Computed properties of MgCdZn4Te6 (P3m1)

This crystal was derived from MgCdZn4O6 (P3m1; itself made from ZnO by substitution) by replacing O by Te.

How was it computed?
Our DFT code relaxed the cell in r2SCAN, with our DFT code's soft PAW datasets, plane waves to 500 eV, Gaussian smearing of 0.02 eV. That geometry also served for the hybrid HSE06 (our DFT code).

Computing times, on virtual CPUs of a shared AMD EPYC server
Method | k-points | One run
r2SCAN (our DFT code) | 6×6×1 | 55 s on 1 CPU
TASK (VASP) | 6×6×1 | not given
r2SCAN+D3(BJ) (our DFT code) | 6×6×1 | 38 s on 1 CPU
HSE06 (our DFT code) | 3×3×1 | 62 s on 1 CPU
DD-r2SCANH (our DFT code) | 3×3×1 | 54 s on 2 CPUs
One run is the wall time to compute the 12-atom cell from scratch, at fixed geometry with those k-points, plus any analysis of its bands, orbitals and charges, which differs between methods. One run of DD-r2SCANH (our DFT code) leaves out the run for its permittivity.

Spin-orbit coupling is left out of the properties listed below, though the crystal holds Te. For the thermal conductivity, force constants were fitted to randomly displaced supercells, with k-meshes of their own, for the phonons' Boltzmann equation with three-phonon, four-phonon and isotope scattering. The crystal is perfect, ordered and at its 0 K volume, and conduction and scattering by electrons are left out. With r2SCAN or PBEsol, half of about 90 measured crystals came within a fifth and nine in ten within a factor of 2, not counting the softest and most anharmonic, for which no value is given. A random alloy can conduct several times less than an ordered one, and tens of times less if its masses differ widely. A learned potential lacks long-range dipole forces, and is typically 10 to 25% from DFT.

Where are the atoms?
The crystal is trigonal (P3m1). Its primitive cell in fractional coordinates:
a, b, c = 4.398, 4.398, 21.861 Å; α, β, γ = 90°, 90°, 120°
Te 0.6667 0.3333 0.2958
Te 0.3333 0.6667 0.135
Te 0.6667 0.3333 0.6171
Te 0.3333 0.6667 0.4566
Te 0.6667 0.3333 0.9538
Te 0.3333 0.6667 0.7933
Mg 0.3333 0.6667 0.665
Zn 0.6667 0.3333 0.1742
Zn 0.6667 0.3333 0.4958
Zn 0.3333 0.6667 0.3351
Zn 0.6667 0.3333 0.8328
Cd 0.3333 0.6667 0.0059

What does the calculation predict?
Property | r2SCAN | HSE06
Band gap (eV) | 1.48 | 1.93
Formation energy (eV/atom) | −0.623 | n/a
Volume per atom (Å³) | 30.52 | n/a
Mean lattice thermal conductivity at 300 K (W/(m K)) | 6.4 | n/a

In r2SCAN the gap is direct; the valence edge is mainly Te p; the conduction edge is mainly Zn s and Te s. Local-orbital LDA in the program GPAW disagrees on the band gap, giving 0.76 eV. WC in the program Quantum ESPRESSO disagrees on the band gap, giving 0.84 eV. mBJ in the program VASP has no result, as it failed a test of convergence.

What is known of its stability?
At 0 K, r2SCAN finds no imaginary vibration at the zone centre, though PBEsol in our DFT code finds a vibration that is very soft or unstable.